Relaxed structures: Sc5GaN6

In Sc5GaN6, every Sc atom was replaced by Y or In. Each began in the structure of Sc5GaN6, and the atoms and the lattice relaxed within its symmetry.

Sc5GaN6 (P2/m), relaxed in HSE06 (our DFT code):
{"group": "P2/m", "cell": {"a": 5.463, "b": 3.144, "c": 7.689, "beta": 90.63}, "sites": [["Ga", "1h", 0.5, 0.5, 0.5], ["N", "1a", 0, 0, 0], ["N", "1e", 0.5, 0.5, 0], ["N", "2m", 0.3408, 0, 0.3399], ["N", "2n", 0.1627, 0.5, 0.667], ["Sc", "1c", 0, 0, 0.5], ["Sc", "2m", 0.3326, 0, 0.8299], ["Sc", "2n", 0.1695, 0.5, 0.1686]]}

Y5GaN6 (P2/m), unstable to distortion according to a learned potential, relaxed in PBEsol (our DFT code):
{"group": "P2/m", "cell": {"a": 5.906, "b": 3.361, "c": 8.25, "beta": 91.61}, "sites": [["Ga", "1h", 0.5, 0.5, 0.5], ["N", "1a", 0, 0, 0], ["N", "1e", 0.5, 0.5, 0], ["N", "2m", 0.3505, 0, 0.3489], ["N", "2n", 0.151, 0.5, 0.6713], ["Y", "1c", 0, 0, 0.5], ["Y", "2m", 0.3309, 0, 0.827], ["Y", "2n", 0.1728, 0.5, 0.1704]]}

Y5GaN6 (P2/m), unstable to distortion according to a learned potential, relaxed in r2SCAN (our DFT code):
{"group": "P2/m", "cell": {"a": 5.95, "b": 3.381, "c": 8.309, "beta": 91.58}, "sites": [["Ga", "1h", 0.5, 0.5, 0.5], ["N", "1a", 0, 0, 0], ["N", "1e", 0.5, 0.5, 0], ["N", "2m", 0.3512, 0, 0.3495], ["N", "2n", 0.1515, 0.5, 0.6711], ["Y", "1c", 0, 0, 0.5], ["Y", "2m", 0.3313, 0, 0.8264], ["Y", "2n", 0.1725, 0.5, 0.17]]}

Y5GaN6 (P2/m), unstable to distortion according to a learned potential, relaxed in LDA (CP2K):
{"group": "P2/m", "cell": {"a": 5.858, "b": 3.334, "c": 8.181, "beta": 91.64}, "sites": [["Ga", "1h", 0.5, 0.5, 0.5], ["N", "1a", 0, 0, 0], ["N", "1e", 0.5, 0.5, 0], ["N", "2m", 0.3502, 0, 0.3485], ["N", "2n", 0.1508, 0.5, 0.6713], ["Y", "1c", 0, 0, 0.5], ["Y", "2m", 0.3309, 0, 0.827], ["Y", "2n", 0.173, 0.5, 0.1705]]}

In5GaN6 (P2/m), unstable to distortion according to a learned potential, relaxed in PBEsol (our DFT code):
{"group": "P2/m", "cell": {"a": 5.617, "b": 3.242, "c": 7.943, "beta": 90.07}, "sites": [["Ga", "1h", 0.5, 0.5, 0.5], ["In", "1c", 0, 0, 0.5], ["In", "2m", 0.3355, 0, 0.171], ["In", "2n", 0.1687, 0.5, 0.8305], ["N", "1a", 0, 0, 0], ["N", "1e", 0.5, 0.5, 0], ["N", "2m", 0.3423, 0, 0.655], ["N", "2n", 0.1808, 0.5, 0.3406]]}

In5GaN6 (P2/m), unstable to distortion according to a learned potential, relaxed in r2SCAN (our DFT code):
{"group": "P2/m", "cell": {"a": 5.624, "b": 3.246, "c": 7.953, "beta": 90.06}, "sites": [["Ga", "1h", 0.5, 0.5, 0.5], ["In", "1c", 0, 0, 0.5], ["In", "2m", 0.3355, 0, 0.1712], ["In", "2n", 0.1687, 0.5, 0.8307], ["N", "1a", 0, 0, 0], ["N", "1e", 0.5, 0.5, 0], ["N", "2m", 0.3424, 0, 0.6551], ["N", "2n", 0.1796, 0.5, 0.3401]]}

In5GaN6 (P2/m), unstable to distortion according to a learned potential, relaxed in LDA (CP2K):
{"group": "P2/m", "cell": {"a": 5.595, "b": 3.23, "c": 7.912, "beta": 90.07}, "sites": [["Ga", "1h", 0.5, 0.5, 0.5], ["In", "1c", 0, 0, 0.5], ["In", "2m", 0.3357, 0, 0.1711], ["In", "2n", 0.1687, 0.5, 0.8304], ["N", "1a", 0, 0, 0], ["N", "1e", 0.5, 0.5, 0], ["N", "2m", 0.3417, 0, 0.6552], ["N", "2n", 0.1826, 0.5, 0.3413]]}

Y5GaN6 (P2/m), held on the lattice of Sc5GaN6, relaxed in HSE06 (our DFT code):
{"group": "P2/m", "cell": {"a": 5.463, "b": 3.144, "c": 7.689, "beta": 90.63}, "sites": [["Ga", "1h", 0.5, 0.5, 0.5], ["N", "1a", 0, 0, 0], ["N", "1e", 0.5, 0.5, 0], ["N", "2m", 0.3489, 0, 0.3508], ["N", "2n", 0.1692, 0.5, 0.6636], ["Y", "1c", 0, 0, 0.5], ["Y", "2m", 0.3345, 0, 0.8274], ["Y", "2n", 0.172, 0.5, 0.1746]]}

Y5GaN6 (P2/m), held on the lattice of Sc5GaN6, relaxed in PBEsol (our DFT code):
{"group": "P2/m", "cell": {"a": 5.445, "b": 3.133, "c": 7.66, "beta": 90.77}, "sites": [["Ga", "1h", 0.5, 0.5, 0.5], ["N", "1a", 0, 0, 0], ["N", "1e", 0.5, 0.5, 0], ["N", "2m", 0.3495, 0, 0.3512], ["N", "2n", 0.1681, 0.5, 0.664], ["Y", "1c", 0, 0, 0.5], ["Y", "2m", 0.3339, 0, 0.8281], ["Y", "2n", 0.1725, 0.5, 0.1751]]}

Y5GaN6 (P2/m), held on the lattice of Sc5GaN6, relaxed in r2SCAN (our DFT code):
{"group": "P2/m", "cell": {"a": 5.476, "b": 3.15, "c": 7.706, "beta": 90.7}, "sites": [["Ga", "1h", 0.5, 0.5, 0.5], ["N", "1a", 0, 0, 0], ["N", "1e", 0.5, 0.5, 0], ["N", "2m", 0.3495, 0, 0.3514], ["N", "2n", 0.1691, 0.5, 0.6636], ["Y", "1c", 0, 0, 0.5], ["Y", "2m", 0.3343, 0, 0.8276], ["Y", "2n", 0.1722, 0.5, 0.1749]]}

Y5GaN6 (P2/m), held on the lattice of Sc5GaN6, relaxed in LDA (CP2K):
{"group": "P2/m", "cell": {"a": 5.403, "b": 3.11, "c": 7.601, "beta": 90.81}, "sites": [["Ga", "1h", 0.5, 0.5, 0.5], ["N", "1a", 0, 0, 0], ["N", "1e", 0.5, 0.5, 0], ["N", "2m", 0.3493, 0, 0.351], ["N", "2n", 0.1677, 0.5, 0.6643], ["Y", "1c", 0, 0, 0.5], ["Y", "2m", 0.3339, 0, 0.8281], ["Y", "2n", 0.1726, 0.5, 0.1751]]}
